Relaxed structures: MgAl2GeN4

One point defect at a time was put into MgAl2GeN4: Al-on-Mg antisite; Al vacancy. The perfect cell has 40 atoms. Its lattice was held, and the atoms relaxed.

A neutral Al-on-Mg antisite in MgAl2GeN4 (I-42m), 40-atom cell, relaxed in r2SCAN:
{"group": "I-4", "cell": {"a": 10.065, "c": 8.716}, "sites": [["Al", "2a", 0, 0, 0], ["Al", "2c", 0, 0.5, 0.25], ["Al", "2d", 0, 0.5, 0.75], ["Al", "8g", 0.098, 0.2002, 0.2496], ["Al", "8g", 0.102, 0.199, 0.7499], ["Ge", "2b", 0, 0, 0.5], ["Ge", "8g", 0.101, 0.7008, 0.0022], ["Mg", "8g", 0.0984, 0.6993, 0.5006], ["N", "8g", 0.0389, 0.3465, 0.1309], ["N", "8g", 0.0466, 0.8603, 0.3691], ["N", "8g", 0.05, 0.8494, 0.8773], ["N", "8g", 0.0637, 0.3537, 0.6332], ["N", "8g", 0.2415, 0.7458, 0.1326]]}

A neutral Al-on-Mg antisite in MgAl2GeN4 (I-42m), 40-atom cell, relaxed in PBEsol:
{"group": "I-4", "cell": {"a": 10.091, "c": 8.716}, "sites": [["Al", "2a", 0, 0, 0], ["Al", "2b", 0, 0, 0.5], ["Al", "2d", 0, 0.5, 0.75], ["Al", "8g", 0.098, 0.7001, 0.9995], ["Al", "8g", 0.1019, 0.699, 0.5], ["Ge", "2c", 0, 0.5, 0.25], ["Ge", "8g", 0.1011, 0.2009, 0.7522], ["Mg", "8g", 0.0983, 0.1992, 0.2506], ["N", "8g", 0.0389, 0.8465, 0.8808], ["N", "8g", 0.0466, 0.3603, 0.1191], ["N", "8g", 0.0501, 0.3493, 0.6273], ["N", "8g", 0.0637, 0.8538, 0.3832], ["N", "8g", 0.2416, 0.2459, 0.8826]]}

A neutral Al vacancy in MgAl2GeN4 (I-42m), 40-atom cell, spin-polarized, relaxed in r2SCAN:
{"group": "I-4", "cell": {"a": 10.065, "c": 8.716}, "sites": [["Al", "2c", 0, 0.5, 0.25], ["Al", "8g", 0.1001, 0.1959, 0.7546], ["Al", "8g", 0.102, 0.2005, 0.2503], ["Ge", "2a", 0, 0, 0], ["Ge", "8g", 0.1025, 0.7027, 0.4969], ["Mg", "2b", 0, 0, 0.5], ["Mg", "8g", 0.0952, 0.699, 0.9989], ["N", "8g", 0.0457, 0.3251, 0.6155], ["N", "8g", 0.0474, 0.8611, 0.8702], ["N", "8g", 0.0516, 0.8403, 0.3655], ["N", "8g", 0.0627, 0.354, 0.1325], ["N", "8g", 0.2407, 0.7458, 0.6295]]}

A neutral Al vacancy in MgAl2GeN4 (I-42m), 40-atom cell, spin-polarized, relaxed in PBEsol:
{"group": "I-4", "cell": {"a": 10.091, "c": 8.716}, "sites": [["Al", "2c", 0, 0.5, 0.25], ["Al", "8g", 0.0999, 0.1961, 0.7544], ["Al", "8g", 0.1022, 0.2006, 0.2501], ["Ge", "2a", 0, 0, 0], ["Ge", "8g", 0.1018, 0.7028, 0.4971], ["Mg", "2b", 0, 0, 0.5], ["Mg", "8g", 0.0951, 0.6986, 0.9988], ["N", "8g", 0.0458, 0.3251, 0.6155], ["N", "8g", 0.0475, 0.8611, 0.8703], ["N", "8g", 0.0513, 0.8405, 0.3652], ["N", "8g", 0.0629, 0.3541, 0.1325], ["N", "8g", 0.2406, 0.7458, 0.6294]]}
